Tetragonal NaLiIn2Te4 from first principles

This crystal was modelled from NaLiGa2Te4 (I-4) by replacing Ga by In.

We optimised the atoms and lattice with plane-wave HSE06 in our DFT code, keeping the symmetry. For comparison we relaxed it with r2SCAN (our DFT code) and the machine-learned potential PET-OMAD-S+D3(BJ).

Computing times, on virtual CPUs of a shared AMD EPYC server
Method | k-points | One run
HSE06 (our DFT code) | 5×5×5 | 73 s on 6 CPUs
r2SCAN (our DFT code) | 5×5×5 | 76 s on 1 CPU
r2SCAN+D3(BJ) (our DFT code) | 5×5×5 | 41 s on 1 CPU
mBEEF (VASP) | 5×5×5 | not given
M06-HF (VASP) | 3×3×3 | not given
PET-OMAD-S+D3(BJ) | n/a | under 1 s on 1 CPU
One run is the wall time to compute the 8-atom cell from scratch, at fixed geometry with those k-points, plus any analysis of its bands, orbitals and charges, which differs between methods.

Spin-orbit coupling is left out of the properties listed below, though the crystal holds Te.

The crystal is tetragonal (I-4). Its primitive cell in JSON:
{"lattice_angstrom": [[-3.3969, 3.3969, 6.2416], [3.3969, -3.3969, 6.2416], [3.3969, 3.3969, -6.2416]], "species": ["Li", "Na", "In", "In", "Te", "Te", "Te", "Te"], "fractional": [[0.25, 0.75, 0.5], [0.0, 0.0, 0.0], [0.5, 0.5, 0.0], [0.75, 0.25, 0.5], [0.3985, 0.8686, 0.0026], [0.1314, 0.134, 0.5299], [0.866, 0.3959, 0.9974], [0.6041, 0.6015, 0.4701]]}

Method | Band gap (eV) | Formation energy (eV/atom) | Volume per atom (Å³) | Harmonic-mean electron mass (m_e)
HSE06 | 2.19 | −0.736 | 36.01 | n/a
r2SCAN | 1.83 | −0.757 | 36.08 | 0.249
PET-OMAD-S+D3(BJ) | n/a | −0.463 | 33.43 | n/a

In HSE06 the gap is direct. M06-HF typically makes a semiconductor's gap 4.5 eV too wide. The hybrid M06-HF in the program VASP disagrees on the band gap, giving 6.73 eV. All-electron LDA (VWN) in the program FLEUR disagrees on the band gap, giving 1.24 eV.

At 0 K, HSE06 finds no imaginary vibration at the zone centre, though PET-OMAD-S+D3(BJ) finds almost no stiffness against one strain.